Relaxed structures: La6GeTe5

In La6GeTe5, one Te atom in 15 (site 3 of 3) was replaced by Cl, Se or Br. All runs used one cell of 36 atoms, in which the atoms and the lattice relaxed.

La6GeTe5 (C2/m), relaxed in HSE06:
{"group": "C2/m", "cell": {"a": 7.877, "b": 13.649, "c": 7.895, "beta": 109.38}, "sites": [["Ge", "2a", 0, 0, 0], ["La", "4i", 0.2333, 0, 0.7608], ["La", "8j", 0.2351, 0.1571, 0.2358], ["Te", "2d", 0, 0.5, 0.5], ["Te", "4g", 0, 0.3343, 0], ["Te", "4h", 0, 0.1726, 0.5]]}

Cl substituting for Te (site 3 of 3) in La6GeTe5 (C2/m), 1 in 15, relaxed in r2SCAN:
36
Lattice="1.3271 -6.8467 7.454 1.3271 6.8467 7.454 -10.5047 0 7.4535" pbc="T T T"
La -2.468 -0.001 1.791
La 0.11 -4.698 5.702
La -3.858 -2.143 5.688
La -0.134 0.005 5.668
La -3.862 2.161 5.689
La 0.091 4.692 5.693
Te -6.569 -2.265 7.452
Ge -2.617 0.006 7.454
Te 1.331 2.272 7.472
La -1.375 -2.143 9.22
La -5.099 0.005 9.239
La -1.372 2.161 9.218
Te -3.939 -6.832 11.173
Te 0.021 -4.478 11.179
Te -3.954 -2.373 11.176
Te -7.869 -0.025 11.181
Te 0.033 0.015 11.188
Te -3.928 2.368 11.183
Te -7.869 4.487 11.181
Te 0.048 4.474 11.186
La -2.766 -0.001 13.117
La -6.453 -2.113 13.194
La -6.487 2.16 13.151
Ge -9.172 -6.836 14.893
Te -5.238 -4.575 14.889
Te -9.169 -2.265 14.909
Te -1.29 -2.268 14.908
Ge -5.239 0.011 14.922
Te -1.29 2.274 14.908
La -7.958 4.734 16.621
La -7.925 -4.687 16.664
La -3.998 -2.155 16.668
La -7.704 -0.009 16.697
La -4.016 2.149 16.66
Cl -6.542 2.206 18.635
La -5.38 -0.009 20.572

Cl substituting for Te (site 3 of 3) in La6GeTe5 (C2/m), 1 in 15, relaxed in PBEsol:
36
Lattice="1.3085 -6.7288 7.3244 1.3085 6.7288 7.3244 -10.3381 0 7.3205" pbc="T T T"
La -2.443 -0.003 1.779
La -0.113 0.003 5.55
La 0.125 -4.597 5.586
La -3.804 -2.123 5.571
La -3.808 2.141 5.575
La 0.083 4.594 5.582
Te -6.467 -2.209 7.301
Ge -10.32 -0.003 7.318
Ge -2.574 0.005 7.323
Te -6.456 2.226 7.309
Te 1.309 2.226 7.337
La -1.343 -2.123 9.076
La -5.035 0.003 9.097
La -9.094 2.138 9.062
La -1.34 2.141 9.071
Te -3.868 -6.712 10.969
Te 0.026 -4.398 10.984
Te -3.887 -2.338 10.978
Te -7.743 -0.022 10.983
Te 0.029 0.017 11.002
Te -3.865 2.331 10.986
Te -7.743 4.403 10.983
Te 0.048 4.391 10.993
La -6.379 -2.129 12.926
La -2.704 -0.003 12.867
La -6.392 2.138 12.904
Te -1.265 -2.225 14.647
Ge -5.166 -0.003 14.649
Te -1.265 2.23 14.647
Te -9.019 -2.209 14.665
La -3.922 -2.135 16.388
La -7.592 0.014 16.446
La -3.964 2.132 16.384
La -7.798 4.6 16.365
Cl -6.434 2.213 18.308
La -5.277 0.014 20.169

Cl substituting for Te (site 3 of 3) in La6GeTe5 (C2/m), 1 in 15, relaxed in HSE06:
36
Lattice="1.3211 -6.8142 7.4323 1.3211 6.8142 7.4323 -10.4506 0 7.4306" pbc="T T T"
La -2.451 -0.001 1.781
La 0.094 -4.679 5.699
La -3.835 -2.128 5.673
La -0.137 0.007 5.657
La -3.839 2.151 5.677
La 0.095 4.674 5.681
Te -6.532 -2.258 7.436
Ge -2.603 0.007 7.432
Te 1.324 2.263 7.452
La -1.371 -2.128 9.19
La -5.068 0.007 9.206
La -1.366 2.151 9.187
Te -3.92 -6.799 11.142
Te 0.023 -4.455 11.145
Te -3.933 -2.361 11.143
Te -7.828 -0.023 11.147
Te -7.828 4.468 11.147
Te 0.036 0.015 11.154
Te -3.907 2.359 11.15
Te 0.048 4.453 11.153
La -2.754 -0.001 13.082
La -6.452 2.149 13.117
La -6.672 6.793 13.1
La -6.409 -2.09 13.163
Ge -9.13 -6.799 14.848
Te -5.209 -4.551 14.844
Te -9.124 -2.258 14.858
Te -1.282 -2.255 14.864
Ge -5.206 0.015 14.878
Te -1.282 2.263 14.864
La -7.883 -4.665 16.609
La -3.979 -2.14 16.614
La -7.663 -0.022 16.627
La -3.979 2.135 16.597
La -7.926 4.725 16.563
Cl -6.507 2.163 18.579

Se substituting for Te (site 3 of 3) in La6GeTe5 (C2/m), 1 in 15, relaxed in r2SCAN:
36
Lattice="1.3337 -6.8375 7.442 1.3337 6.8375 7.442 -10.5341 0 7.4374" pbc="T T T"
La -2.458 0 1.78
La 0.192 -4.679 5.643
La -3.868 -2.15 5.679
La -0.142 -0.002 5.656
La -3.865 2.151 5.674
La 0.098 4.691 5.684
Te -6.594 -2.237 7.408
Ge -10.508 -0.019 7.448
Ge -2.622 0 7.44
Te -6.574 2.264 7.433
Te 1.329 2.264 7.448
La -1.377 -2.15 9.202
La -5.102 -0.002 9.225
La -9.282 2.146 9.191
La -1.38 2.151 9.207
Se -7.889 -4.51 11.159
Te 0.031 -4.474 11.162
Te -3.945 -2.37 11.154
Te -7.889 -0.007 11.159
Te 0.02 0.01 11.181
Te -3.942 2.364 11.161
Te -7.889 4.477 11.159
Te 0.034 4.467 11.169
La -6.535 -2.219 13.076
La -2.786 0 13.101
La -6.496 2.146 13.127
Te -1.289 -2.264 14.883
Te -9.185 -2.237 14.91
Ge -5.271 -0.019 14.87
Te -1.289 2.265 14.883
La -4.009 -2.147 16.639
La -7.697 0.07 16.733
La -4.102 2.158 16.68
La -7.909 4.618 16.685
Te -2.597 0.01 18.584
La -5.414 0.07 20.469

Se substituting for Te (site 3 of 3) in La6GeTe5 (C2/m), 1 in 15, relaxed in PBEsol:
36
Lattice="1.3116 -6.7267 7.3208 1.3116 6.7267 7.3208 -10.3579 0 7.316" pbc="T T T"
La -2.436 0 1.77
La 0.181 -4.585 5.544
La -0.119 -0.004 5.545
La -3.814 -2.131 5.573
La -3.811 2.133 5.569
La 0.087 4.597 5.581
Te -6.487 -2.193 7.282
Ge -10.329 -0.023 7.332
Ge -2.578 0.002 7.319
Te -6.464 2.224 7.314
Te 1.307 2.224 7.325
La -1.342 -2.131 9.065
La -5.037 -0.004 9.093
La -9.118 2.129 9.055
La -1.346 2.133 9.069
Se -7.757 -4.429 10.977
Te 0.031 -4.398 10.982
Te -3.876 -2.335 10.971
Te -7.757 -0.004 10.977
Te 0.02 0.011 11.003
Te -3.876 2.329 10.978
Te -7.757 4.402 10.977
Te 0.031 4.391 10.988
La -6.44 -2.21 12.841
La -2.72 0 12.869
La -6.397 2.129 12.9
Te -1.267 -2.225 14.64
Ge -5.185 -0.023 14.623
Te -1.267 2.225 14.64
Te -9.027 -2.193 14.673
La -3.932 -2.129 16.378
La -4.026 2.142 16.415
La -7.763 4.517 16.434
La -7.586 0.073 16.481
Te -2.553 0.011 18.277
La -5.305 0.073 20.115

Se substituting for Te (site 3 of 3) in La6GeTe5 (C2/m), 1 in 15, relaxed in HSE06:
36
Lattice="1.3275 -6.8026 7.4078 1.3275 6.8026 7.4078 -10.4766 0 7.4017" pbc="T T T"
La -2.441 0.001 1.768
La 0.195 -4.657 5.619
La -0.144 -0.003 5.633
La -3.841 2.136 5.649
La -3.845 -2.137 5.654
La 0.099 4.669 5.657
Te -6.558 -2.225 7.371
Ge -10.449 -0.021 7.413
Ge -2.607 0.001 7.406
Te -6.536 2.254 7.4
Te 1.321 2.254 7.411
La -9.233 2.133 9.145
La -1.369 -2.137 9.157
La -5.071 -0.003 9.179
La -1.373 2.136 9.163
Se -7.845 -4.489 11.107
Te 0.033 -4.451 11.11
Te -3.92 -2.359 11.103
Te -7.845 -0.005 11.107
Te 0.019 0.011 11.132
Te -3.92 2.352 11.109
Te 0.033 4.444 11.117
Te -7.845 4.454 11.107
La -6.497 -2.206 13.016
La -2.773 0.001 13.044
La -6.458 2.133 13.068
Te -1.28 -2.253 14.814
Te -9.133 -2.225 14.842
Ge -5.242 -0.021 14.801
Te -1.28 2.252 14.814
La -3.986 -2.134 16.562
La -4.082 2.146 16.601
La -7.867 4.597 16.605
La -7.655 0.071 16.653
Te -2.579 0.011 18.495
La -5.381 0.071 20.376

Br substituting for Te (site 3 of 3) in La6GeTe5 (C2/m), 1 in 15, relaxed in r2SCAN:
36
Lattice="1.3253 -6.8527 7.4683 1.3253 6.8527 7.4683 -10.5177 0 7.4727" pbc="T T T"
La -2.474 -0.002 1.796
La 0.07 -4.705 5.729
La -3.865 -2.147 5.704
La -0.141 0.004 5.681
La -3.867 2.16 5.706
La 0.088 4.696 5.706
Ge 1.324 -6.839 7.454
Te -6.573 -2.279 7.482
Ge -2.622 0.004 7.47
La -1.38 -2.147 9.236
La -1.378 2.16 9.233
La -5.104 0.004 9.258
Te -3.948 -6.843 11.204
Br -7.881 -4.549 11.206
Te 0.015 -4.484 11.202
Te -3.956 -2.374 11.201
Te -7.881 -0.022 11.206
Te 0.029 0.01 11.204
Te -3.935 2.369 11.206
Te -7.881 4.491 11.206
Te 0.037 4.479 11.206
La -2.771 -0.002 13.144
La -6.457 -2.107 13.226
La -6.495 2.161 13.179
La -6.709 6.818 13.173
Te -5.25 -4.58 14.924
Te -9.19 -2.279 14.93
Te -1.297 -2.272 14.938
Te -1.297 2.273 14.938
Ge -5.243 0.014 14.954
Te -9.187 2.273 14.957
La -7.942 -4.691 16.701
La -4.008 -2.157 16.701
La -7.728 -0.034 16.707
La -3.989 2.148 16.679
La -7.98 4.746 16.654

Br substituting for Te (site 3 of 3) in La6GeTe5 (C2/m), 1 in 15, relaxed in PBEsol:
36
Lattice="1.3066 -6.7374 7.3376 1.3066 6.7374 7.3376 -10.3493 0 7.3385" pbc="T T T"
La -2.451 -0.004 1.784
La 0.082 -4.605 5.609
La -3.81 -2.128 5.586
La -0.118 0.003 5.561
La -3.812 2.142 5.59
La 0.079 4.599 5.593
Te -6.468 -2.227 7.333
Ge -2.579 0.003 7.338
Te -6.466 2.229 7.327
Te 1.309 2.229 7.349
La -1.348 -2.128 9.09
La -5.039 0.003 9.115
La -9.109 2.14 9.083
La -1.345 2.142 9.085
Te -3.876 -6.727 10.999
Br -7.753 -4.451 11.007
Te 0.019 -4.405 11.005
Te -3.889 -2.338 11.003
Te -7.753 -0.019 11.007
Te 0.026 0.011 11.014
Te -3.87 2.332 11.008
Te -7.753 4.408 11.007
Te 0.038 4.399 11.01
La -2.707 -0.004 12.892
La -6.398 2.14 12.931
La -6.377 -2.115 12.963
Ge -9.035 -6.734 14.669
Te -9.039 -2.227 14.681
Te -1.272 -2.229 14.676
Ge -5.165 0.004 14.683
Te -1.272 2.231 14.676
La -3.93 -2.138 16.421
La -3.933 2.132 16.404
La -7.823 4.622 16.389
La -7.615 -0.013 16.454
La -5.279 -0.013 20.236

Br substituting for Te (site 3 of 3) in La6GeTe5 (C2/m), 1 in 15, relaxed in HSE06:
36
Lattice="1.3191 -6.8196 7.443 1.3191 6.8196 7.443 -10.4631 0 7.4464" pbc="T T T"
La -2.456 -0.003 1.785
La 0.06 -4.686 5.718
La -3.842 -2.133 5.686
La -0.144 0.005 5.667
La -3.845 2.149 5.689
La 0.092 4.677 5.691
Ge 1.313 -6.802 7.428
Ge -2.608 0.004 7.444
Te -6.536 -2.273 7.462
La -1.375 -2.133 9.203
La -5.073 0.005 9.221
La -1.371 2.149 9.199
Te -3.929 -6.81 11.167
Br -7.84 -4.543 11.167
Te 0.016 -4.461 11.164
Te -3.935 -2.362 11.163
Te -7.84 -0.021 11.167
Te 0.032 0.009 11.164
Te -3.914 2.359 11.168
Te -7.84 4.471 11.167
Te 0.037 4.458 11.168
La -2.76 -0.003 13.104
La -6.46 2.15 13.138
La -6.675 6.775 13.146
La -6.415 -2.087 13.186
Te -5.222 -4.557 14.871
Te -9.144 -2.273 14.873
Te -1.289 -2.26 14.887
Ge -5.21 0.017 14.903
Te -9.139 2.263 14.906
Te -1.289 2.263 14.887
La -7.901 -4.67 16.639
La -3.99 -2.142 16.64
La -7.686 -0.044 16.632
La -3.958 2.134 16.613
La -7.945 4.733 16.591
